Relaxed structures: ScGe2SbTe5

One point defect at a time was put into ScGe2SbTe5: Te-on-Sb antisite; Te vacancy (next to 6 Ge). The perfect cell has 36 atoms. Its lattice was held, and the atoms relaxed.

A neutral Te-on-Sb antisite in ScGe2SbTe5 (P3m1), 36-atom cell, spin-polarized, relaxed in rev-vdW-DF2 (VASP):
{"group": "P3m1", "cell": {"a": 8.429, "c": 17.061}, "sites": [["Ge", "1a", 0, 0, 0.8986], ["Ge", "1c", "2/3", "1/3", 0.1027], ["Ge", "3d", 0.0009, 0.5004, 0.8993], ["Ge", "3d", 0.1666, 0.3332, 0.1041], ["Sb", "3d", 0.3324, 0.1662, 0.3243], ["Sc", "1b", "1/3", "2/3", 0.6816], ["Sc", "3d", 0.3356, 0.1678, 0.6818], ["Te", "1a", 0, 0, 0.1964], ["Te", "1a", 0, 0, 0.5908], ["Te", "1b", "1/3", "2/3", 0.3261], ["Te", "1b", "1/3", "2/3", 0.993], ["Te", "1c", "2/3", "1/3", 0.424], ["Te", "1c", "2/3", "1/3", 0.7862], ["Te", "3d", 0.0002, 0.5001, 0.5898], ["Te", "3d", 0.1601, 0.3202, 0.4267], ["Te", "3d", 0.1668, 0.3335, 0.7852], ["Te", "3d", 0.3322, 0.1661, 0.9927], ["Te", "3d", 0.501, 0.002, 0.1964]]}
